Relaxed structures: Pt7Cu5

One point defect at a time was put into Pt7Cu5: Cu vacancy (next to 6 Cu and 6 Pt); Pt vacancy (site 5 of 5); H interstitial. The perfect cell has 36 atoms. Its lattice was held, and the atoms relaxed.

A neutral Cu vacancy (next to 6 Cu and 6 Pt) in Pt7Cu5 (Pmm2), 36-atom cell, relaxed in r2SCAN:
{"group": "Pmm2", "cell": {"a": 8.097, "b": 8.172, "c": 7.534}, "sites": [["Cu", "2e", 0.3371, 0, 0.0168], ["Cu", "2f", 0.1706, 0.5, 0.7697], ["Cu", "2h", 0.5, 0.1669, 0.2536], ["Cu", "4i", 0.1698, 0.1671, 0.7693], ["Cu", "4i", 0.3383, 0.3349, 0.0179], ["Pt", "1a", 0, 0, 0.0008], ["Pt", "1a", 0, 0, 0.5275], ["Pt", "1d", 0.5, 0.5, 0.7816], ["Pt", "2e", 0.3352, 0, 0.5177], ["Pt", "2f", 0.1797, 0.5, 0.2562], ["Pt", "2g", 0, 0.3337, 0.5282], ["Pt", "2g", 0, 0.3338, 0.001], ["Pt", "2h", 0.5, 0.1674, 0.7828], ["Pt", "4i", 0.1774, 0.1679, 0.2567], ["Pt", "4i", 0.3364, 0.3347, 0.515]]}

A neutral Cu vacancy (next to 6 Cu and 6 Pt) in Pt7Cu5 (Pmm2), 36-atom cell, relaxed in PBEsol:
{"group": "Pmm2", "cell": {"a": 8.072, "b": 8.129, "c": 7.476}, "sites": [["Cu", "2e", 0.3366, 0, 0.017], ["Cu", "2f", 0.1718, 0.5, 0.7697], ["Cu", "2h", 0.5, 0.1668, 0.2536], ["Cu", "4i", 0.1712, 0.1672, 0.7693], ["Cu", "4i", 0.3379, 0.3352, 0.0184], ["Pt", "1a", 0, 0, 0.0001], ["Pt", "1a", 0, 0, 0.528], ["Pt", "1d", 0.5, 0.5, 0.7806], ["Pt", "2e", 0.3353, 0, 0.5173], ["Pt", "2f", 0.1775, 0.5, 0.2572], ["Pt", "2g", 0, 0.3337, 0.5285], ["Pt", "2g", 0, 0.3338, 0.0004], ["Pt", "2h", 0.5, 0.1674, 0.782], ["Pt", "4i", 0.1759, 0.1678, 0.2574], ["Pt", "4i", 0.3366, 0.3346, 0.5144]]}

A neutral Pt vacancy (site 5 of 5) in Pt7Cu5 (Pmm2), 36-atom cell, relaxed in r2SCAN:
35
Lattice="0 0 -7.5343 0 -8.0971 0 -8.1717 0 0" pbc="T T T"
Pt -6.81 -4.072 -5.895
Pt -4.088 -4.052 -5.904
Pt -1.36 -4.052 -5.904
Cu -6.81 -6.735 -5.788
Cu -4.107 -6.718 -5.786
Cu -1.341 -6.718 -5.786
Cu -6.81 -1.366 -5.793
Cu -4.101 -1.361 -5.801
Cu -1.347 -1.361 -5.801
Pt -2.724 -8.093 -3.98
Pt -8.152 -8.078 -3.931
Pt -5.467 -8.078 -3.931
Pt -8.138 -5.402 -3.853
Pt -5.482 -5.402 -3.853
Pt -2.724 -5.385 -3.876
Pt -8.168 -2.712 -3.899
Pt -5.451 -2.712 -3.899
Pt -2.724 -2.713 -3.894
Pt -4.143 -6.672 -1.934
Pt -1.305 -6.672 -1.934
Cu -6.81 -4.086 -1.929
Cu -4.116 -4.058 -1.912
Cu -1.332 -4.058 -1.912
Pt -6.81 -1.394 -1.932
Pt -4.092 -1.408 -1.929
Pt -1.356 -1.408 -1.929
Cu -8.13 -5.402 -0.158
Cu -5.49 -5.402 -0.158
Cu -2.724 -5.37 -0.15
Cu -8.155 -2.738 -0.138
Cu -5.465 -2.738 -0.138
Cu -2.724 -2.724 -0.127
Pt -8.148 -8.074 -0.04
Pt -5.471 -8.074 -0.04
Pt -2.724 -8.067 0.001

A neutral Pt vacancy (site 5 of 5) in Pt7Cu5 (Pmm2), 36-atom cell, relaxed in PBEsol:
35
Lattice="0 0 -7.4759 0 -8.0715 0 -8.1286 0 0" pbc="T T T"
Pt -2.71 -8.045 -7.473
Pt -4.067 -4.042 -5.85
Pt -1.352 -4.042 -5.85
Pt -6.774 -4.058 -5.844
Cu -4.081 -1.366 -5.757
Cu -1.338 -1.366 -5.757
Cu -6.774 -6.706 -5.743
Cu -4.086 -6.69 -5.741
Cu -1.333 -6.69 -5.741
Cu -6.774 -1.369 -5.748
Pt -2.71 -8.07 -3.951
Pt -8.109 -8.052 -3.901
Pt -5.438 -8.052 -3.901
Pt -8.125 -2.704 -3.865
Pt -5.422 -2.704 -3.865
Pt -2.71 -2.707 -3.864
Pt -8.095 -5.384 -3.821
Pt -5.453 -5.384 -3.821
Pt -2.71 -5.368 -3.845
Pt -4.115 -6.664 -1.926
Pt -1.304 -6.664 -1.926
Cu -6.774 -4.062 -1.913
Cu -4.09 -4.047 -1.896
Cu -1.329 -4.047 -1.896
Pt -6.774 -1.373 -1.924
Pt -4.07 -1.396 -1.918
Pt -1.349 -1.396 -1.918
Cu -8.088 -5.388 -0.16
Cu -5.459 -5.388 -0.16
Cu -2.71 -5.36 -0.147
Cu -8.112 -2.723 -0.136
Cu -5.435 -2.723 -0.136
Cu -2.71 -2.713 -0.123
Pt -8.105 -8.048 -0.039
Pt -5.442 -8.048 -0.039

A neutral H interstitial in Pt7Cu5 (Pmm2), 36-atom cell, relaxed in r2SCAN:
{"group": "Pmm2", "cell": {"a": 8.097, "b": 8.172, "c": 7.534}, "sites": [["Cu", "1a", 0, 0, 0.2585], ["Cu", "2e", 0.3308, 0, 0.7687], ["Cu", "2f", 0.1634, 0.5, 0.0171], ["Cu", "2g", 0, 0.3347, 0.2546], ["Cu", "4i", 0.1674, 0.1728, 0.0171], ["Cu", "4i", 0.3297, 0.3338, 0.7691], ["H", "1a", 0, 0, 0.0082], ["Pt", "1a", 0, 0, 0.7826], ["Pt", "1d", 0.5, 0.5, 0.5288], ["Pt", "1d", 0.5, 0.5, 0.9988], ["Pt", "2e", 0.3248, 0, 0.2571], ["Pt", "2f", 0.1652, 0.5, 0.5171], ["Pt", "2g", 0, 0.335, 0.7815], ["Pt", "2h", 0.5, 0.1666, 0.9989], ["Pt", "2h", 0.5, 0.1669, 0.5291], ["Pt", "4i", 0.1651, 0.1667, 0.5173], ["Pt", "4i", 0.3248, 0.3337, 0.2573]]}

A neutral H interstitial in Pt7Cu5 (Pmm2), 36-atom cell, relaxed in PBEsol:
{"group": "Pmm2", "cell": {"a": 8.072, "b": 8.129, "c": 7.476}, "sites": [["Cu", "1a", 0, 0, 0.2589], ["Cu", "2e", 0.3295, 0, 0.7688], ["Cu", "2f", 0.1638, 0.5, 0.0171], ["Cu", "2g", 0, 0.3345, 0.2542], ["Cu", "4i", 0.1674, 0.1718, 0.017], ["Cu", "4i", 0.3286, 0.3339, 0.7691], ["H", "1a", 0, 0, 0.0121], ["Pt", "1a", 0, 0, 0.7806], ["Pt", "1d", 0.5, 0.5, 0.5291], ["Pt", "1d", 0.5, 0.5, 0.9986], ["Pt", "2e", 0.3263, 0, 0.2579], ["Pt", "2f", 0.165, 0.5, 0.5164], ["Pt", "2g", 0, 0.3348, 0.7807], ["Pt", "2h", 0.5, 0.1667, 0.9985], ["Pt", "2h", 0.5, 0.1669, 0.5295], ["Pt", "4i", 0.1651, 0.1669, 0.5168], ["Pt", "4i", 0.3261, 0.3336, 0.2578]]}
